Relaxed structures: GaSe

One point defect at a time was put into GaSe: Ga vacancy (site 1 of 2); Li interstitial. The perfect cell has 28 atoms. Its lattice was held, and the atoms relaxed.

A neutral Li interstitial in GaSe (R3m), 28-atom cell, relaxed in PBE+D3(BJ) (GPAW):
{"group": "R3", "cell": {"a": 10.0, "c": 23.799}, "sites": [["Ga", "3a", 0, 0, 0.2414], ["Ga", "3a", 0, 0, 0.3436], ["Ga", "9b", 0.0477, 0.2408, 0.0013], ["Ga", "9b", 0.0486, 0.2358, 0.8985], ["Ga", "9b", 0.1418, 0.71, 0.2339], ["Ga", "9b", 0.1484, 0.7184, 0.3373], ["Li", "3a", 0, 0, 0.1178], ["Se", "3a", 0, 0, 0.5161], ["Se", "3a", 0, 0, 0.7222], ["Se", "9b", 0.0464, 0.2417, 0.3891], ["Se", "9b", 0.0483, 0.234, 0.1864], ["Se", "9b", 0.1426, 0.7157, 0.5153], ["Se", "9b", 0.1439, 0.7135, 0.7181]]}
